Relaxed structures: SnSiC2

Films of SnSiC2 with (11-20) faces were cut to different thicknesses. Each has the bulk's composition, and bare surfaces. Indices refer to the conventional cell of the ordered crystal (P3m1). The in-plane lattice was held at the bulk's, and all atoms relaxed.

The (11-20) surface of SnSiC2 (P3m1), 5.0 Å film, relaxed in PBE (GPAW):
24
Lattice="11.0308 0 0 0 5.7968 0 0 0 16.3466" pbc="T T F"
C 0.023 0.916 6.232
Sn 8.937 0.874 6.381
Sn 0.789 2.91 6.42
C 7.933 4.832 6.399
C 5.444 0.959 6.65
Si 6.248 5.129 6.834
Si 3.679 1.055 6.898
C 2.806 2.615 7.332
Sn 0.705 0.083 8.173
C 8.037 1.87 8.173
Si 6.135 1.955 8.173
C 5.559 3.88 8.173
Sn 8.797 3.863 8.173
C 10.935 3.891 8.173
Si 3.7 3.985 8.173
C 2.929 5.659 8.173
C 2.806 2.615 9.015
Si 3.679 1.055 9.448
Si 6.248 5.129 9.512
C 5.444 0.959 9.697
Sn 0.789 2.91 9.926
C 7.933 4.832 9.948
Sn 8.937 0.874 9.965
C 0.023 0.916 10.115

The (11-20) surface of SnSiC2 (P3m1), 6.7 Å film, relaxed in PBE (GPAW):
32
Lattice="11.0308 0 0 0 5.7968 0 0 0 18.0199" pbc="T T F"
C 11.025 0.851 6.084
Sn 8.897 0.861 6.404
C 7.877 4.831 6.391
Sn 0.87 2.76 6.501
C 5.457 0.938 6.754
C 2.913 2.763 6.857
Si 3.704 1.144 6.974
Si 6.203 5.091 6.956
Sn 0.745 0.07 8.051
C 8.039 1.911 8.113
Si 6.153 1.985 8.133
Sn 8.833 3.874 8.064
C 10.986 3.886 8.103
Si 3.571 3.875 8.182
C 5.499 3.871 8.206
C 2.945 5.733 8.166
Si 3.571 0.976 9.838
C 5.499 0.973 9.814
C 10.986 0.987 9.917
C 2.945 2.835 9.854
C 8.039 4.809 9.906
Si 6.153 4.883 9.887
Sn 8.833 0.975 9.956
Sn 0.745 2.968 9.969
Si 3.704 4.042 11.046
Si 6.203 2.193 11.064
C 2.913 5.661 11.163
C 5.457 3.836 11.266
Sn 0.87 5.658 11.519
C 7.877 1.933 11.629
Sn 8.897 3.76 11.616
C 11.025 3.749 11.936

The (11-20) surface of SnSiC2 (P3m1), 8.4 Å film, relaxed in PBE (GPAW):
40
Lattice="11.0308 0 0 0 5.7968 0 0 0 19.6931" pbc="T T F"
C 0.001 0.839 6.029
Sn 8.894 0.841 6.35
Sn 0.879 2.752 6.441
C 7.846 4.82 6.35
C 5.446 0.934 6.775
C 2.905 2.762 6.884
Si 3.705 1.15 7.022
Si 6.196 5.092 6.965
Sn 0.743 0.073 8.021
Sn 8.818 3.872 8.028
C 10.98 3.891 8.035
C 8.03 1.907 8.067
Si 6.142 1.959 8.193
Si 3.573 3.858 8.244
C 5.501 3.862 8.249
C 2.951 5.734 8.248
Si 3.592 0.993 9.847
C 5.542 1.017 9.847
Sn 8.856 0.974 9.847
C 11.017 0.988 9.847
C 3.023 2.916 9.847
Sn 0.795 2.971 9.847
C 8.04 4.795 9.847
Si 6.15 4.861 9.847
Si 3.573 3.858 11.449
C 5.501 3.862 11.444
C 2.951 5.734 11.445
Si 6.142 1.959 11.5
C 8.03 1.907 11.627
Sn 0.743 0.073 11.672
Sn 8.818 3.872 11.666
C 10.98 3.891 11.658
Si 3.705 1.15 12.671
Si 6.196 5.092 12.728
C 2.905 2.762 12.809
C 5.446 0.934 12.918
Sn 8.894 0.841 13.343
Sn 0.879 2.752 13.252
C 7.846 4.82 13.343
C 0.001 0.839 13.664
